Relaxed structures: Pt5Ni3

In Pt5Ni3, the spins of the Ni atoms were started parallel, alternating in sign from one plane of Ni to the next, or absent. The atoms, the lattice and the sizes of the moments relaxed in each state.

Pt5Ni3 (Cmmm), spins ferromagnetic, relaxed in PBEsol (VASP):
{"group": "Cmmm", "cell": {"a": 7.395, "b": 7.658, "c": 3.791}, "sites": [["Ni", "2a", 0, 0, 0], ["Ni", "4j", 0, 0.2528, 0.5], ["Pt", "2b", 0, 0.5, 0], ["Pt", "4e", 0.25, 0.25, 0], ["Pt", "4h", 0.2367, 0, 0.5]]}

Pt5Ni3 (Cmmm), spins alternating (100) planes, relaxed in PBEsol (VASP):
{"group": "Cmmm", "cell": {"a": 7.375, "b": 7.67, "c": 3.785}, "sites": [["Ni", "2a", 0, 0, 0], ["Ni", "4j", 0, 0.2517, 0.5], ["Pt", "2b", 0, 0.5, 0], ["Pt", "4e", 0.25, 0.25, 0], ["Pt", "4h", 0.2374, 0, 0.5]]}

Pt5Ni3 (Cmmm), no spin, relaxed in PBEsol (VASP):
{"group": "Cmmm", "cell": {"a": 7.366, "b": 7.668, "c": 3.788}, "sites": [["Ni", "2a", 0, 0, 0], ["Ni", "4j", 0, 0.2513, 0.5], ["Pt", "2b", 0, 0.5, 0], ["Pt", "4e", 0.25, 0.25, 0], ["Pt", "4h", 0.2376, 0, 0.5]]}
